Relaxed structures: ScAgS2O8

In ScAgS2O8, every Ag atom was replaced by Na, K or Cu. Each began in the structure of ScAgS2O8, and the atoms and the lattice relaxed within its symmetry.

ScAgS2O8 (C2/m), relaxed in PBEsol (VASP) (doubtful: two programs disagree under PBEsol):
{"group": "C2/m", "cell": {"a": 8.526, "b": 5.348, "c": 7.499, "beta": 96.51}, "sites": [["Ag", "2a", 0, 0, 0], ["O", "4i", 0.2211, 0, 0.4181], ["O", "4i", 0.2498, 0, 0.0971], ["O", "8j", 0.0655, 0.2743, 0.6942], ["S", "4i", 0.1685, 0.5, 0.7214], ["Sc", "2c", 0, 0, 0.5]]}

ScNaS2O8 (C2/m), relaxed in PBEsol (VASP) (doubtful: two programs disagree under PBEsol):
{"group": "C2/m", "cell": {"a": 8.307, "b": 5.298, "c": 7.233, "beta": 90.5}, "sites": [["Na", "2a", 0, 0, 0], ["O", "4i", 0.2246, 0.5, 0.9098], ["O", "4i", 0.2368, 0, 0.4252], ["O", "8j", 0.0421, 0.2713, 0.7079], ["S", "4i", 0.1472, 0.5, 0.7303], ["Sc", "2c", 0, 0, 0.5]]}

ScKS2O8 (C2/m), relaxed in r2SCAN (VASP) (doubtful: two programs disagree under PBEsol):
{"group": "C2/m", "cell": {"a": 8.475, "b": 5.296, "c": 7.892, "beta": 94.0}, "sites": [["K", "2a", 0, 0, 0], ["O", "4i", 0.187, 0.5, 0.1168], ["O", "4i", 0.2358, 0, 0.5803], ["O", "8j", 0.0345, 0.2732, 0.3125], ["S", "4i", 0.1333, 0.5, 0.286], ["Sc", "2c", 0, 0, 0.5]]}

ScKS2O8 (C2/m), relaxed in PBEsol (VASP) (doubtful: two programs disagree under PBEsol):
{"group": "C2/m", "cell": {"a": 8.552, "b": 5.287, "c": 7.914, "beta": 93.29}, "sites": [["K", "2a", 0, 0, 0], ["O", "4i", 0.1897, 0.5, 0.1148], ["O", "4i", 0.2307, 0, 0.5829], ["O", "8j", 0.0394, 0.2715, 0.3146], ["S", "4i", 0.1378, 0.5, 0.286], ["Sc", "2c", 0, 0, 0.5]]}

ScCuS2O8 (C2/m), relaxed in PBEsol (VASP) (doubtful: two programs disagree under PBEsol):
{"group": "C2/m", "cell": {"a": 8.696, "b": 5.354, "c": 7.779, "beta": 103.65}, "sites": [["Cu", "2a", 0, 0, 0], ["O", "4i", 0.2049, 0, 0.4124], ["O", "4i", 0.2129, 0, 0.0999], ["O", "8j", 0.0911, 0.2752, 0.6869], ["S", "4i", 0.1935, 0.5, 0.716], ["Sc", "2c", 0, 0, 0.5]]}

ScKS2O8 (C2/m), held on the lattice of ScAgS2O8, relaxed in r2SCAN (VASP):
{"group": "C2/m", "cell": {"a": 8.386, "b": 5.347, "c": 7.304, "beta": 92.57}, "sites": [["K", "2a", 0, 0, 0], ["O", "4i", 0.1977, 0.5, 0.9218], ["O", "4i", 0.2263, 0, 0.3976], ["O", "8j", 0.0446, 0.2758, 0.6939], ["S", "4i", 0.1443, 0.5, 0.7326], ["Sc", "2c", 0, 0, 0.5]]}

ScKS2O8 (C2/m), held on the lattice of ScAgS2O8, relaxed in PBEsol (VASP):
{"group": "C2/m", "cell": {"a": 8.527, "b": 5.348, "c": 7.499, "beta": 96.51}, "sites": [["K", "2a", 0, 0, 0], ["O", "4i", 0.2066, 0.5, 0.9235], ["O", "4i", 0.2095, 0, 0.3807], ["O", "8j", 0.0604, 0.2738, 0.6861], ["S", "4i", 0.1584, 0.5, 0.7326], ["Sc", "2c", 0, 0, 0.5]]}
